Trigonal Hf2WSe4Te2 from first principles

Hf2WSe4Te2 was derived from Hf2SnSe4Te2 (P3m1; itself made from HfSe2 by substitution) by replacing Sn by W.

Method
Our DFT code relaxed the cell in rVV10, with our DFT code's soft PAW datasets, plane waves to 420 eV, Gaussian smearing of 0.1 eV. A copy was also relaxed with r2SCAN+rVV10 (our DFT code).

Computing times, on virtual CPUs of a shared AMD EPYC server
Method | k-points | One run
rVV10 (our DFT code) | 9×9×2 | 68 s on 1 CPU
r2SCAN+rVV10 (our DFT code) | 9×9×2 | 60 s on 1 CPU
MGGAC (VASP) | 9×9×2 | not given
HSE06 (VASP) | 8×8×2 | not given
HSE06 (our DFT code) | 9×9×2 | 95 s on 8 CPUs
One run is the wall time to compute the 9-atom cell from scratch, at fixed geometry with those k-points, plus any analysis of its bands, orbitals and charges, which differs between methods. HSE06 (VASP) takes its exact exchange from every second k-point along each axis.

A machine-learned potential finds that this structure, once disturbed, distorts and gains at least 57 meV per atom. The geometry comes from the rVV10 functional, which tends to make lattice constants too large, by up to about 3%.

Structure
The crystal is trigonal (P3m1). Its primitive cell in JSON:
{"lattice_angstrom": [[3.7407, 0.0, 0.0], [-1.8704, 3.2395, 0.0], [0.0, 0.0, 19.2523]], "species": ["Se", "Se", "Se", "Se", "W", "Te", "Te", "Hf", "Hf"], "fractional": [[0.3333, 0.6667, 0.0812], [0.6667, 0.3333, 0.5802], [0.3333, 0.6667, 0.4282], [0.6667, 0.3333, 0.9134], [0.0, 0.0, 0.6569], [0.6667, 0.3333, 0.2458], [0.3333, 0.6667, 0.7504], [0.0, 0.0, 0.9975], [0.0, 0.0, 0.3464]]}

Properties
Property | Method and value
Formation energy (eV/atom) | rVV10 gives −0.724, r2SCAN+rVV10 gives −0.918
Volume per atom (Å³) | rVV10 gives 25.92, r2SCAN+rVV10 gives 25.28
Bulk modulus (GPa) | rVV10 gives 35, r2SCAN+rVV10 gives 34
Shear modulus (GPa) | rVV10 gives 23, r2SCAN+rVV10 gives 25

It has no band gap in rVV10. It has none in HSE06 either.

Stability
At 0 K, rVV10 finds no imaginary vibration at the zone centre.